Relaxed structures: In5GaN6

In In5GaN6, one In atom in 15 (site 2 of 2) was replaced by Mg, Zn or Sn. All runs used one cell of 36 atoms, in which the atoms and the lattice relaxed.

Mg substituting for In (site 2 of 2) in In5GaN6 (P31m), 1 in 15, relaxed in r2SCAN (VASP):
{"group": "R3", "cell": {"a": 10.438, "c": 16.851}, "sites": [["Ga", "9b", 0.001, 0.3321, 0.4435], ["In", "3a", 0, 0, 0.1104], ["In", "3a", 0, 0, 0.7756], ["In", "9b", 0.0007, 0.6704, 0.4432], ["In", "9b", 0.1071, 0.222, 0.6092], ["In", "9b", 0.1075, 0.2237, 0.2798], ["In", "9b", 0.1084, 0.5505, 0.6102], ["Mg", "3a", 0, 0, 0.4444], ["N", "3a", 0, 0, 0.238], ["N", "3a", 0, 0, 0.5684], ["N", "3a", 0, 0, 0.9042], ["N", "9b", 0.0005, 0.6661, 0.9051], ["N", "9b", 0.0007, 0.334, 0.8932], ["N", "9b", 0.0998, 0.2255, 0.4075], ["N", "9b", 0.1021, 0.5398, 0.4055], ["N", "9b", 0.1027, 0.2299, 0.0722]]}

Mg substituting for In (site 2 of 2) in In5GaN6 (P31m), 1 in 15, relaxed in PBEsol (VASP):
{"group": "R3", "cell": {"a": 10.405, "c": 16.814}, "sites": [["Ga", "9b", 0.0011, 0.3323, 0.7769], ["In", "3a", 0, 0, 0.1089], ["In", "3a", 0, 0, 0.4438], ["In", "9b", 0.0008, 0.6703, 0.7765], ["In", "9b", 0.1071, 0.222, 0.9427], ["In", "9b", 0.1077, 0.224, 0.6132], ["In", "9b", 0.1084, 0.5505, 0.9437], ["Mg", "3a", 0, 0, 0.7775], ["N", "3a", 0, 0, 0.2374], ["N", "3a", 0, 0, 0.5713], ["N", "3a", 0, 0, 0.9018], ["N", "9b", 0.0005, 0.6661, 0.2383], ["N", "9b", 0.0007, 0.334, 0.2265], ["N", "9b", 0.1001, 0.226, 0.7407], ["N", "9b", 0.1021, 0.5398, 0.7389], ["N", "9b", 0.1027, 0.2299, 0.4056]]}

Zn substituting for In (site 2 of 2) in In5GaN6 (P31m), 1 in 15, relaxed in r2SCAN (VASP):
{"group": "R3", "cell": {"a": 10.421, "c": 16.846}, "sites": [["Ga", "9b", 0.0025, 0.3356, 0.1105], ["In", "3a", 0, 0, 0.11], ["In", "3a", 0, 0, 0.7759], ["In", "9b", 0.0001, 0.6705, 0.4434], ["In", "9b", 0.107, 0.2224, 0.2802], ["In", "9b", 0.107, 0.2221, 0.6088], ["In", "9b", 0.1083, 0.5505, 0.6101], ["N", "3a", 0, 0, 0.2372], ["N", "3a", 0, 0, 0.5669], ["N", "3a", 0, 0, 0.9042], ["N", "9b", 0.0003, 0.3323, 0.2266], ["N", "9b", 0.0006, 0.6658, 0.9052], ["N", "9b", 0.0982, 0.2222, 0.4082], ["N", "9b", 0.1021, 0.5392, 0.4053], ["N", "9b", 0.103, 0.23, 0.0719], ["Zn", "3a", 0, 0, 0.4453]]}

Zn substituting for In (site 2 of 2) in In5GaN6 (P31m), 1 in 15, relaxed in PBEsol (VASP):
{"group": "R3", "cell": {"a": 10.384, "c": 16.811}, "sites": [["Ga", "9b", 0.0027, 0.3358, 0.1105], ["In", "3a", 0, 0, 0.11], ["In", "3a", 0, 0, 0.7759], ["In", "9b", 0.0003, 0.6706, 0.4434], ["In", "9b", 0.107, 0.2219, 0.609], ["In", "9b", 0.107, 0.2225, 0.2803], ["In", "9b", 0.1083, 0.5505, 0.6102], ["N", "3a", 0, 0, 0.2371], ["N", "3a", 0, 0, 0.5663], ["N", "3a", 0, 0, 0.9041], ["N", "9b", 0.0004, 0.3323, 0.2266], ["N", "9b", 0.0005, 0.6657, 0.9051], ["N", "9b", 0.0979, 0.2215, 0.4082], ["N", "9b", 0.1021, 0.539, 0.4053], ["N", "9b", 0.1031, 0.23, 0.0719], ["Zn", "3a", 0, 0, 0.4451]]}

Sn substituting for In (site 2 of 2) in In5GaN6 (P31m), 1 in 15, relaxed in r2SCAN (VASP):
{"group": "R3", "cell": {"a": 10.475, "c": 16.957}, "sites": [["Ga", "9b", 0.0009, 0.3323, 0.4447], ["In", "3a", 0, 0, 0.1114], ["In", "3a", 0, 0, 0.4433], ["In", "9b", 0.0022, 0.6682, 0.1106], ["In", "9b", 0.1076, 0.5497, 0.6105], ["In", "9b", 0.1085, 0.2247, 0.2774], ["In", "9b", 0.1085, 0.2242, 0.6098], ["N", "3a", 0, 0, 0.2387], ["N", "3a", 0, 0, 0.5713], ["N", "3a", 0, 0, 0.9004], ["N", "9b", 0, 0.6669, 0.905], ["N", "9b", 0.0002, 0.3331, 0.5599], ["N", "9b", 0.0996, 0.2231, 0.7403], ["N", "9b", 0.1008, 0.2295, 0.072], ["N", "9b", 0.1027, 0.5395, 0.0725], ["Sn", "3a", 0, 0, 0.777]]}

Sn substituting for In (site 2 of 2) in In5GaN6 (P31m), 1 in 15, relaxed in PBEsol (VASP):
{"group": "R3", "cell": {"a": 10.44, "c": 16.917}, "sites": [["Ga", "9b", 0.0008, 0.3322, 0.1114], ["In", "3a", 0, 0, 0.11], ["In", "3a", 0, 0, 0.778], ["In", "9b", 0.0022, 0.6682, 0.7773], ["In", "9b", 0.1076, 0.5497, 0.2772], ["In", "9b", 0.1085, 0.2246, 0.9442], ["In", "9b", 0.1086, 0.2243, 0.2766], ["N", "3a", 0, 0, 0.2379], ["N", "3a", 0, 0, 0.5672], ["N", "3a", 0, 0, 0.9053], ["N", "9b", 0.0001, 0.6669, 0.5716], ["N", "9b", 0.0001, 0.3331, 0.2265], ["N", "9b", 0.0999, 0.2237, 0.4069], ["N", "9b", 0.1009, 0.2295, 0.7386], ["N", "9b", 0.1028, 0.5395, 0.7391], ["Sn", "3a", 0, 0, 0.4436]]}
